Relaxed structures: CF4

In CF4, every C atom was replaced by Si, Ge, Sn or Pb. Each began in the structure of CF4, and the atoms and the lattice relaxed within its symmetry.

PbF4 (C2/c), relaxed in rVV10 (doubtful: two programs disagree under rVV10):
{"group": "C2/c", "cell": {"a": 6.915, "b": 5.142, "c": 7.254, "beta": 93.82}, "sites": [["F", "8f", 0.0582, 0.2249, 0.4682], ["F", "8f", 0.2082, 0.372, 0.8044], ["Pb", "4e", 0, 0.0607, 0.75]]}
